Monoclinic NiAs2V2O8 from first principles

The starting structure is that of Fe2NiP2O8 (P21/c), with Fe replaced by V, and P replaced by As.

VASP relaxed the atoms and the lattice in PBE+U, with PBE PAW potentials (O, V_pv, Ni_pv, As), a 520 eV cutoff, Gaussian smearing of 0.05 eV, U = 3.25 eV on V d, U = 6.2 eV on Ni d and 4×5×2 k-points along the computed cell's own vectors. r2SCAN was run once at that geometry, with no U, from the same starting spins. The spins are collinear and spin–orbit coupling is left out, so no moment has an orbital part. An atom's moment is the part within a sphere round it, so the atoms' moments needn't add up to the cell's. In a test, such moments on V to Ni lay typically 0.2 to 0.4 μB from measured ordered moments. In a test, a search of spin orders like the one below ended with antiparallel spins for three in four known antiferromagnets, and with parallel ones for seven in eight ferromagnets.

Computing times, on virtual CPUs of a shared Intel Xeon server
Method | k-points | Work | Runs | Total CPU time
PBE+U (VASP) | 4×5×2 | 1 cell of 26 atoms, relaxed | 12 | 9.9 h
r2SCAN (VASP) | 4×5×2 | 1 cell of 26 atoms, fixed geometry | 1 | 1.9 h
A total includes any relaxation, mostly from another method's geometry, and further runs for band edges, spin states, other properties or references, whose cells and meshes can differ.

The PBE+U formation energy is against the pure elements, each relaxed by the same method but with no U on V or Ni. It includes the fitted corrections of Wang et al. (2021) that the Materials Project uses: −0.687 eV for each O, −1.700 eV for each V and −2.541 eV for each Ni. In a test on known compounds, such values lay typically 0.05 eV per atom from measured enthalpies, and over 0.18 in one case of ten. It doesn't show whether the crystal is stable against other compounds.

The crystal is monoclinic (P21/c). Its 26-atom cell in extended XYZ format, in Å:
26
Lattice="6.1309 0 -0.0663 0 4.9811 0 -0.1655 0 10.8478" pbc="T T T"
O 2.894 3.735 1.696
O 3.154 1.245 3.662
O 3.071 1.246 9.086
O 2.811 3.737 7.12
O 0.242 3.5 1.884
O 5.807 1.009 3.474
O 5.724 1.481 8.898
O 0.159 3.972 7.308
O 1.57 3.957 4.792
O 4.478 1.467 0.565
O 1.548 1.355 6.44
O 4.334 3.846 9.765
O 4.417 3.626 4.341
O 1.631 1.135 1.016
O 1.487 3.514 10.216
O 4.396 1.024 5.989
V 1.471 0.039 2.912
V 4.577 2.53 2.446
V 4.494 4.942 7.87
V 1.388 2.451 8.336
Ni 3.065 0 -0.033
Ni 2.983 2.491 5.391
As 1.533 2.844 0.955
As 4.515 0.353 4.402
As 4.433 2.137 9.826
As 1.45 4.628 6.379

Spin moments in μB, in the same order of atoms:
PBE+U: 0.03 −0.03 0.03 −0.03 0.01 −0.01 0.01 −0.01 −0.03 0.03 −0.01 0.01 −0.01 0.01 0.03 −0.03 2.70 −2.70 2.70 −2.70 1.78 −1.78 −0.01 0.01 −0.01 0.01
r2SCAN: 0.04 −0.04 0.04 −0.04 0.01 −0.01 0.01 −0.01 −0.04 0.04 −0.03 0.03 −0.03 0.03 0.04 −0.04 2.60 −2.60 2.60 −2.60 1.63 −1.63 −0.01 0.01 −0.01 0.01

Net spin moment of the 26-atom cell: PBE+U gives 0.00 μB, r2SCAN gives 0.00 μB
Formation energy: PBE+U gives −1.829 eV/atom
Volume: PBE+U gives 12.74 Å³ per atom

In PBE+U the state given has antiparallel spins that cancel, and a gap at the computed k-points. Its spins started with sizes of 3 μB on V and 1 μB on Ni. The crystal was first relaxed from a start with parallel spins, and two other patterns of signs were then tried at that geometry. The lower lay 12 meV per atom of Ni or V below the first state, so it was relaxed in its turn and is the one given. The first had parallel spins, with a net moment of 16.00 μB for this cell. An order that wasn't tried may lie lower. The relaxation kept the symmetry of the atoms and their starting spins. Any distortions of under 0.02 Å were then averaged out.